Relaxed structures: BeHgS2

In BeHgS2, one Hg atom in 13 was replaced by Al, Ga or Sb. All runs used one cell of 52 atoms, in which the atoms and the lattice relaxed.

Al substituting for Hg in BeHgS2 (R3m), 1 in 13, relaxed in r2SCAN:
{"group": "R3", "cell": {"a": 13.459, "c": 19.351}, "sites": [["Al", "3a", 0, 0, 0.8778], ["Be", "3a", 0, 0, 0.3866], ["Be", "9b", 0.0272, 0.5907, 0.0533], ["Be", "9b", 0.0496, 0.1753, 0.7221], ["Be", "9b", 0.1021, 0.3601, 0.0529], ["Be", "9b", 0.1833, 0.1317, 0.0472], ["Hg", "9b", 0.0153, 0.5819, 0.5579], ["Hg", "9b", 0.0554, 0.1798, 0.2261], ["Hg", "9b", 0.1047, 0.3519, 0.5614], ["Hg", "9b", 0.1798, 0.1254, 0.5606], ["S", "3a", 0, 0, 0.4917], ["S", "3a", 0, 0, 0.9998], ["S", "9b", 0.0237, 0.5878, 0.6859], ["S", "9b", 0.0263, 0.5941, 0.1582], ["S", "9b", 0.0463, 0.1688, 0.8305], ["S", "9b", 0.0516, 0.1794, 0.3538], ["S", "9b", 0.0991, 0.3581, 0.158], ["S", "9b", 0.1012, 0.3548, 0.6889], ["S", "9b", 0.175, 0.1227, 0.1524], ["S", "9b", 0.1789, 0.1279, 0.6889]]}

Al substituting for Hg in BeHgS2 (R3m), 1 in 13, relaxed in PBEsol:
{"group": "R3", "cell": {"a": 13.365, "c": 19.164}, "sites": [["Al", "3a", 0, 0, 0.1216], ["Be", "3a", 0, 0, 0.6141], ["Be", "9b", 0.0267, 0.4354, 0.281], ["Be", "9b", 0.0512, 0.8692, 0.9529], ["Be", "9b", 0.103, 0.7427, 0.2808], ["Be", "9b", 0.1757, 0.0498, 0.2789], ["Hg", "9b", 0.0197, 0.4389, 0.7722], ["Hg", "9b", 0.0549, 0.8748, 0.4398], ["Hg", "9b", 0.101, 0.7508, 0.7754], ["Hg", "9b", 0.1802, 0.0564, 0.7739], ["S", "3a", 0, 0, 0.5081], ["S", "3a", 0, 0, 0.998], ["S", "9b", 0.022, 0.4347, 0.6442], ["S", "9b", 0.0245, 0.4318, 0.175], ["S", "9b", 0.051, 0.8719, 0.3111], ["S", "9b", 0.0532, 0.8777, 0.8468], ["S", "9b", 0.0986, 0.7387, 0.1749], ["S", "9b", 0.1028, 0.7455, 0.6469], ["S", "9b", 0.1696, 0.0464, 0.1698], ["S", "9b", 0.1794, 0.0518, 0.6458]]}

Ga substituting for Hg in BeHgS2 (R3m), 1 in 13, relaxed in r2SCAN:
{"group": "R3", "cell": {"a": 13.463, "c": 19.356}, "sites": [["Be", "3a", 0, 0, 0.8443], ["Be", "9b", 0.0268, 0.4355, 0.5112], ["Be", "9b", 0.0514, 0.869, 0.1833], ["Be", "9b", 0.103, 0.7427, 0.5109], ["Be", "9b", 0.1753, 0.0497, 0.509], ["Ga", "3a", 0, 0, 0.3533], ["Hg", "9b", 0.0186, 0.4382, 0.0025], ["Hg", "9b", 0.0544, 0.8745, 0.6704], ["Hg", "9b", 0.0997, 0.7508, 0.0059], ["Hg", "9b", 0.1797, 0.0548, 0.0047], ["S", "3a", 0, 0, 0.2291], ["S", "3a", 0, 0, 0.7392], ["S", "9b", 0.0216, 0.4346, 0.8752], ["S", "9b", 0.0248, 0.4324, 0.4061], ["S", "9b", 0.051, 0.8721, 0.5421], ["S", "9b", 0.052, 0.8769, 0.0781], ["S", "9b", 0.099, 0.7394, 0.4059], ["S", "9b", 0.1026, 0.7454, 0.8781], ["S", "9b", 0.1711, 0.047, 0.4008], ["S", "9b", 0.1794, 0.0517, 0.8771]]}

Ga substituting for Hg in BeHgS2 (R3m), 1 in 13, relaxed in PBEsol:
{"group": "R3", "cell": {"a": 13.371, "c": 19.166}, "sites": [["Be", "3a", 0, 0, 0.6142], ["Be", "9b", 0.0267, 0.4355, 0.2811], ["Be", "9b", 0.051, 0.8699, 0.9527], ["Be", "9b", 0.1028, 0.7427, 0.2808], ["Be", "9b", 0.1757, 0.0499, 0.2791], ["Ga", "3a", 0, 0, 0.122], ["Hg", "9b", 0.0194, 0.4388, 0.772], ["Hg", "9b", 0.0548, 0.8747, 0.4399], ["Hg", "9b", 0.1005, 0.7503, 0.7752], ["Hg", "9b", 0.1799, 0.0556, 0.7739], ["S", "3a", 0, 0, 0.5081], ["S", "3a", 0, 0, 0.9964], ["S", "9b", 0.0222, 0.4348, 0.6442], ["S", "9b", 0.0245, 0.4319, 0.175], ["S", "9b", 0.051, 0.872, 0.3113], ["S", "9b", 0.0528, 0.8772, 0.8465], ["S", "9b", 0.0988, 0.7391, 0.1749], ["S", "9b", 0.1029, 0.7454, 0.6468], ["S", "9b", 0.1719, 0.047, 0.1703], ["S", "9b", 0.1794, 0.0518, 0.6459]]}

Sb substituting for Hg in BeHgS2 (R3m), 1 in 13, relaxed in r2SCAN:
{"group": "R3", "cell": {"a": 13.389, "c": 19.815}, "sites": [["Be", "3a", 0, 0, 0.6131], ["Be", "9b", 0.0267, 0.4338, 0.28], ["Be", "9b", 0.0481, 0.8758, 0.9399], ["Be", "9b", 0.101, 0.7438, 0.2811], ["Be", "9b", 0.1786, 0.0505, 0.2898], ["Hg", "9b", 0.0216, 0.4304, 0.7718], ["Hg", "9b", 0.0507, 0.8676, 0.4463], ["Hg", "9b", 0.1018, 0.7347, 0.7668], ["Hg", "9b", 0.175, 0.0554, 0.7714], ["S", "3a", 0, 0, 0.5102], ["S", "3a", 0, 0, 0.9638], ["S", "9b", 0.0205, 0.4316, 0.1765], ["S", "9b", 0.0273, 0.4365, 0.6471], ["S", "9b", 0.0506, 0.8707, 0.32], ["S", "9b", 0.0594, 0.8682, 0.8363], ["S", "9b", 0.1017, 0.7501, 0.1774], ["S", "9b", 0.1054, 0.7438, 0.6427], ["S", "9b", 0.1796, 0.051, 0.1854], ["S", "9b", 0.1805, 0.0533, 0.6457], ["Sb", "3a", 0, 0, 0.1286]]}

Sb substituting for Hg in BeHgS2 (R3m), 1 in 13, relaxed in PBEsol:
{"group": "R3", "cell": {"a": 13.3, "c": 19.565}, "sites": [["Be", "3a", 0, 0, 0.614], ["Be", "9b", 0.0266, 0.434, 0.2804], ["Be", "9b", 0.0493, 0.8749, 0.9405], ["Be", "9b", 0.1013, 0.744, 0.2822], ["Be", "9b", 0.1787, 0.0508, 0.2903], ["Hg", "9b", 0.0241, 0.4347, 0.7723], ["Hg", "9b", 0.0518, 0.8683, 0.4465], ["Hg", "9b", 0.1069, 0.736, 0.7675], ["Hg", "9b", 0.1752, 0.0555, 0.7722], ["S", "3a", 0, 0, 0.5099], ["S", "3a", 0, 0, 0.9631], ["S", "9b", 0.0206, 0.43, 0.1757], ["S", "9b", 0.0272, 0.437, 0.6468], ["S", "9b", 0.0509, 0.871, 0.3196], ["S", "9b", 0.0595, 0.8675, 0.8358], ["S", "9b", 0.1004, 0.748, 0.1774], ["S", "9b", 0.1054, 0.7436, 0.6426], ["S", "9b", 0.1793, 0.05, 0.1847], ["S", "9b", 0.1805, 0.053, 0.6458], ["Sb", "3a", 0, 0, 0.1232]]}
